Relaxed structures: CdB2O4

A uniaxial stress strained CdB2O4 along [001]. Positive strain is tensile. Indices refer to the conventional cell of the ordered crystal (I4/m). The atoms and the rest of the lattice relaxed, so that the only stress is the imposed one.

CdB2O4 (I4/m), relaxed in PBEsol (GPAW):
{"group": "I4/m", "cell": {"a": 5.951, "c": 4.053}, "sites": [["B", "4d", 0, 0.5, 0.25], ["Cd", "2a", 0, 0, 0], ["O", "8h", 0.1105, 0.3553, 0]]}

CdB2O4 (I4/m), relaxed in LDA (SIESTA):
{"group": "I4/m", "cell": {"a": 5.737, "c": 4.031}, "sites": [["B", "4d", 0, 0.5, 0.25], ["Cd", "2a", 0, 0, 0], ["O", "8h", 0.1306, 0.364, 0]]}

CdB2O4 (I4/m), -1.2% uniaxial strain along [001], relaxed in HSE06 (VASP):
{"group": "I4/m", "cell": {"a": 6.053, "c": 4.001}, "sites": [["B", "4d", 0, 0.5, 0.25], ["Cd", "2a", 0, 0, 0], ["O", "8h", 0.102, 0.3536, 0]]}

CdB2O4 (I4/m), -1.2% uniaxial strain along [001], relaxed in PBEsol (GPAW):
{"group": "I4/m", "cell": {"a": 5.953, "c": 4.004}, "sites": [["B", "4d", 0, 0.5, 0.25], ["Cd", "2a", 0, 0, 0], ["O", "8h", 0.1113, 0.355, 0]]}

CdB2O4 (I4/m), -1.2% uniaxial strain along [001], relaxed in r2SCAN (VASP):
{"group": "I4/m", "cell": {"a": 5.932, "c": 4.003}, "sites": [["B", "4d", 0, 0.5, 0.25], ["Cd", "2a", 0, 0, 0], ["O", "8h", 0.1173, 0.3592, 0]]}

CdB2O4 (I4/m), -1.2% uniaxial strain along [001], relaxed in LDA (SIESTA):
{"group": "I4/m", "cell": {"a": 5.741, "c": 3.983}, "sites": [["B", "4d", 0, 0.5, 0.25], ["Cd", "2a", 0, 0, 0], ["O", "8h", 0.1313, 0.3639, 0]]}

CdB2O4 (I4/m), -2.4% uniaxial strain along [001], relaxed in HSE06 (VASP):
{"group": "I4/m", "cell": {"a": 6.049, "c": 3.953}, "sites": [["B", "4d", 0, 0.5, 0.25], ["Cd", "2a", 0, 0, 0], ["O", "8h", 0.1036, 0.3536, 0]]}

CdB2O4 (I4/m), -2.4% uniaxial strain along [001], relaxed in PBEsol (GPAW):
{"group": "I4/m", "cell": {"a": 5.951, "c": 3.955}, "sites": [["B", "4d", 0, 0.5, 0.25], ["Cd", "2a", 0, 0, 0], ["O", "8h", 0.1127, 0.355, 0]]}

CdB2O4 (I4/m), -2.4% uniaxial strain along [001], relaxed in r2SCAN (VASP):
{"group": "I4/m", "cell": {"a": 5.935, "c": 3.954}, "sites": [["B", "4d", 0, 0.5, 0.25], ["Cd", "2a", 0, 0, 0], ["O", "8h", 0.1181, 0.359, 0]]}

CdB2O4 (I4/m), -2.4% uniaxial strain along [001], relaxed in LDA (SIESTA):
{"group": "I4/m", "cell": {"a": 5.746, "c": 3.934}, "sites": [["B", "4d", 0, 0.5, 0.25], ["Cd", "2a", 0, 0, 0], ["O", "8h", 0.132, 0.3637, 0]]}

CdB2O4 (I4/m), -3.6% uniaxial strain along [001], relaxed in HSE06 (VASP):
{"group": "I4/m", "cell": {"a": 6.05, "c": 3.904}, "sites": [["B", "4d", 0, 0.5, 0.25], ["Cd", "2a", 0, 0, 0], ["O", "8h", 0.1046, 0.3534, 0]]}

CdB2O4 (I4/m), -3.6% uniaxial strain along [001], relaxed in PBEsol (GPAW):
{"group": "I4/m", "cell": {"a": 5.954, "c": 3.907}, "sites": [["B", "4d", 0, 0.5, 0.25], ["Cd", "2a", 0, 0, 0], ["O", "8h", 0.1136, 0.3548, 0]]}

CdB2O4 (I4/m), -3.6% uniaxial strain along [001], relaxed in r2SCAN (VASP):
{"group": "I4/m", "cell": {"a": 5.939, "c": 3.906}, "sites": [["B", "4d", 0, 0.5, 0.25], ["Cd", "2a", 0, 0, 0], ["O", "8h", 0.119, 0.3588, 0]]}

CdB2O4 (I4/m), -3.6% uniaxial strain along [001], relaxed in LDA (SIESTA):
{"group": "I4/m", "cell": {"a": 5.753, "c": 3.886}, "sites": [["B", "4d", 0, 0.5, 0.25], ["Cd", "2a", 0, 0, 0], ["O", "8h", 0.1325, 0.3634, 0]]}

CdB2O4 (I4/m), -3.6% uniaxial strain along [001], other dimensions held, relaxed in HSE06 (VASP):
{"group": "I4/m", "cell": {"a": 6.059, "c": 3.904}, "sites": [["B", "4d", 0, 0.5, 0.25], ["Cd", "2a", 0, 0, 0], ["O", "8h", 0.1038, 0.3531, 0]]}

CdB2O4 (I4/m), -3.6% uniaxial strain along [001], other dimensions held, relaxed in PBEsol (GPAW):
{"group": "I4/m", "cell": {"a": 5.95, "c": 3.907}, "sites": [["B", "4d", 0, 0.5, 0.25], ["Cd", "2a", 0, 0, 0], ["O", "8h", 0.1139, 0.3549, 0]]}

CdB2O4 (I4/m), -3.6% uniaxial strain along [001], other dimensions held, relaxed in r2SCAN (VASP):
{"group": "I4/m", "cell": {"a": 5.931, "c": 3.906}, "sites": [["B", "4d", 0, 0.5, 0.25], ["Cd", "2a", 0, 0, 0], ["O", "8h", 0.1197, 0.3592, 0]]}

CdB2O4 (I4/m), -3.6% uniaxial strain along [001], other dimensions held, relaxed in LDA (SIESTA):
{"group": "I4/m", "cell": {"a": 5.738, "c": 3.886}, "sites": [["B", "4d", 0, 0.5, 0.25], ["Cd", "2a", 0, 0, 0], ["O", "8h", 0.1337, 0.3639, 0]]}
